Relaxed structures: MgCdSe2

In MgCdSe2, a fraction x of the Se atoms was replaced by Te. Every composition used one cell of 8 atoms with 4 of these sites, and the atoms and the lattice relaxed.

MgCdSe2 (I-42d), relaxed in r2SCAN+D3(BJ)+SOC:
{"group": "I-42d", "cell": {"a": 5.998, "c": 12.028}, "sites": [["Cd", "4b", 0, 0, 0.5], ["Mg", "4a", 0, 0, 0], ["Se", "8d", 0.2375, 0.75, 0.125]]}

Mg2Cd2TeSe3 (C2), relaxed in HSE06:
{"group": "C2", "cell": {"a": 13.757, "b": 6.161, "c": 6.16, "beta": 116.42}, "sites": [["Cd", "4c", 0.128, 0.3864, 0.3691], ["Mg", "4c", 0.1317, 0.8624, 0.8965], ["Se", "2a", 0, 0.6372, 0], ["Se", "4c", 0.25, 0.126, 0.2405], ["Te", "2b", 0, 0.1132, 0.5]]}

MgCdTeSe (Cc), relaxed in HSE06:
{"group": "Cc", "cell": {"a": 8.876, "b": 8.874, "c": 7.675, "beta": 125.16}, "sites": [["Cd", "4a", 0.1137, 0.3661, 0.0003], ["Mg", "4a", 0.1376, 0.11, 0.4996], ["Se", "4a", 0.2448, 0.1208, 0.2499], ["Te", "4a", 0.2539, 0.3698, 0.7502]]}

MgCdTeSe (Cc), relaxed in PBEsol:
{"group": "Cc", "cell": {"a": 8.809, "b": 8.806, "c": 7.636, "beta": 125.23}, "sites": [["Cd", "4a", 0.1138, 0.3666, 0.0003], ["Mg", "4a", 0.1381, 0.1093, 0.4995], ["Se", "4a", 0.2457, 0.1226, 0.2498], ["Te", "4a", 0.2525, 0.3704, 0.7503]]}

MgCdTeSe (Cc), relaxed in r2SCAN+D3(BJ)+SOC:
{"group": "Cc", "cell": {"a": 8.813, "b": 8.811, "c": 7.626, "beta": 125.12}, "sites": [["Cd", "4a", 0.1135, 0.366, 0.0004], ["Mg", "4a", 0.138, 0.1096, 0.4996], ["Se", "4a", 0.2445, 0.1206, 0.2498], ["Te", "4a", 0.2541, 0.3695, 0.7502]]}

Mg2Cd2Te3Se (C2), relaxed in HSE06:
{"group": "C2", "cell": {"a": 14.296, "b": 6.391, "c": 6.393, "beta": 116.52}, "sites": [["Cd", "4c", 0.1221, 0.6136, 0.8631], ["Mg", "4c", 0.1184, 0.138, 0.3834], ["Se", "2b", 0, 0.3683, 0.5], ["Te", "2a", 0, 0.8812, 0], ["Te", "4c", 0.2499, 0.8736, 0.7407]]}

MgCdTe2 (I-42d), relaxed in HSE06:
{"group": "I-42d", "cell": {"a": 6.508, "c": 13.042}, "sites": [["Cd", "4b", 0, 0, 0.5], ["Mg", "4a", 0, 0, 0], ["Te", "8d", 0.2439, 0.75, 0.125]]}

MgCdTe2 (I-42d), relaxed in r2SCAN+D3(BJ)+SOC:
{"group": "I-42d", "cell": {"a": 6.465, "c": 12.964}, "sites": [["Cd", "4b", 0, 0, 0.5], ["Mg", "4a", 0, 0, 0], ["Te", "8d", 0.2436, 0.75, 0.125]]}
